Relaxed structures: NaBH4

Films of NaBH4 with (001) faces were cut to different thicknesses. Each has the bulk's composition, and bare surfaces. Indices refer to the conventional cell of the ordered crystal (P42/nmc). The in-plane lattice was held at the bulk's, and all atoms relaxed.

The (001) surface of NaBH4 (P42/nmc), 5.8 Å film, relaxed in PBEsol (Quantum ESPRESSO):
12
Lattice="4.2736 0 0 0 4.2736 0 0 0 17.3171" pbc="T T F"
H 1.135 2.137 6.427
H 3.139 2.137 6.427
B 2.137 2.137 7.141
Na 0 0 7.295
H 2.137 1.133 7.862
H 2.137 3.141 7.862
H 0 1.004 9.455
H 0 3.27 9.455
Na 2.137 2.137 10.022
B 0 0 10.176
H 1.002 0 10.89
H 3.272 0 10.89

The (001) surface of NaBH4 (P42/nmc), 8.7 Å film, relaxed in PBEsol (Quantum ESPRESSO):
18
Lattice="4.2736 0 0 0 4.2736 0 0 0 20.2238" pbc="T T F"
H 1.135 2.137 6.441
H 3.138 2.137 6.441
B 2.137 2.137 7.157
Na 0 0 7.261
H 2.137 1.134 7.879
H 2.137 3.139 7.879
H 0 1.01 9.409
H 0 3.263 9.409
B 0 0 10.112
Na 2.137 2.137 10.112
H 1.01 0 10.814
H 3.263 0 10.814
H 1.134 2.137 12.345
H 3.139 2.137 12.345
Na 0 0 12.963
B 2.137 2.137 13.067
H 2.137 1.135 13.783
H 2.137 3.138 13.783

The (001) surface of NaBH4 (P42/nmc), 11.6 Å film, relaxed in PBEsol (Quantum ESPRESSO):
24
Lattice="4.2736 0 0 0 4.2736 0 0 0 23.1305" pbc="T T F"
H 1.135 2.137 6.401
H 3.138 2.137 6.401
B 2.137 2.137 7.117
Na 0 0 7.241
H 2.137 1.134 7.84
H 2.137 3.14 7.84
H 0 1.01 9.404
H 0 3.264 9.404
B 0 0 10.111
Na 2.137 2.137 10.074
H 1.009 0 10.816
H 3.265 0 10.816
H 1.128 2.137 12.315
H 3.146 2.137 12.315
B 2.137 2.137 13.02
Na 0 0 13.057
H 2.137 1.127 13.726
H 2.137 3.146 13.726
H 0 1.003 15.29
H 0 3.271 15.29
Na 2.137 2.137 15.89
B 0 0 16.013
H 1.001 0 16.73
H 3.272 0 16.73

The (001) surface of NaBH4 (P42/nmc), 14.5 Å film, relaxed in PBEsol (Quantum ESPRESSO):
30
Lattice="4.2736 0 0 0 4.2736 0 0 0 26.0373" pbc="T T F"
H 1.135 2.137 6.368
H 3.138 2.137 6.368
B 2.137 2.137 7.084
Na 0 0 7.206
H 2.137 1.134 7.807
H 2.137 3.14 7.807
H 0 1.01 9.371
H 0 3.264 9.371
Na 2.137 2.137 10.05
B 0 0 10.078
H 1.009 0 10.783
H 3.264 0 10.783
H 1.129 2.137 12.31
H 3.145 2.137 12.31
Na 0 0 13.019
B 2.137 2.137 13.019
H 2.137 1.129 13.727
H 2.137 3.145 13.727
H 0 1.009 15.254
H 0 3.264 15.254
B 0 0 15.96
Na 2.137 2.137 15.987
H 1.01 0 16.666
H 3.264 0 16.666
H 1.134 2.137 18.23
H 3.14 2.137 18.23
Na 0 0 18.831
B 2.137 2.137 18.953
H 2.137 1.135 19.67
H 2.137 3.138 19.67
